Trigonal W2Sn3S6Se4 from first principles

This crystal was modelled from V2Sn3S6Se4 (P3m1; itself made from SnS2 by substitution) by replacing V by W.

The geometry is from r2SCAN+rVV10 (VASP, 500 eV cutoff) under symmetry constraints. Single-point runs followed with the hybrid HSE06 (VASP). Values from rev-vdW-DF2 (VASP) follow a separate relaxation.

Computing times, on virtual CPUs of a shared Intel Xeon server
Method | k-points | One run
r2SCAN+rVV10 (VASP) | 10×10×1 | 5.2 min on 12 CPUs
rev-vdW-DF2 (VASP) | 10×10×1 | 3.7 min on 12 CPUs
TM (VASP) | 10×10×1 | 6.1 min on 2 CPUs
HSE06 (VASP) | 10×10×1 | 73 min on 16 CPUs
One run is the wall time to compute the 15-atom cell from scratch, at fixed geometry with those k-points, plus any analysis of its bands, orbitals and charges, which differs between methods. HSE06 (VASP) takes its exact exchange from every second k-point along each axis.

A machine-learned potential finds that this structure, once disturbed, distorts and gains at least 60 meV per atom. The formation energy's elemental references include the S8 molecule. HSE06 tends to make a metal's bands too wide and its moments too large, so a GGA is often nearer to measurement. The density of states is a broadened average over interpolated bands, and can be 20% or more from the value at the Fermi level itself.

The crystal is trigonal, P3m1 (No. 156), with a = 3.570 Å, c = 30.205 Å. Its sites are S 1b (1/3, 2/3, 0.2524), 1c (2/3, 1/3, 0.3478), 1c (2/3, 1/3, 0.5512), 1c (2/3, 1/3, 0.7478), 1b (1/3, 2/3, 0.8469), 1c (2/3, 1/3, 0.9482); W 1a (0, 0, 0.2082), 1a (0, 0, 0.5956); Se 1b (1/3, 2/3, 0.0529), 1c (2/3, 1/3, 0.1560), 1b (1/3, 2/3, 0.4524), 1b (1/3, 2/3, 0.6477); Sn 1a (0, 0, 0.9980), 1a (0, 0, 0.3976), 1a (0, 0, 0.7974).

Property | Method and value
Formation energy (eV/atom) | r2SCAN+rVV10 gives −0.430, rev-vdW-DF2 gives −0.374
Volume per atom (Å³) | r2SCAN+rVV10 gives 22.22, rev-vdW-DF2 gives 22.08
Density of states within 0.4 eV of E_F (states/eV per atom) | r2SCAN+rVV10 gives 0.23, HSE06 gives 0.14, rev-vdW-DF2 gives 0.27

It has no band gap in r2SCAN+rVV10, and the states at the Fermi level are mainly W d. It has none in HSE06 either.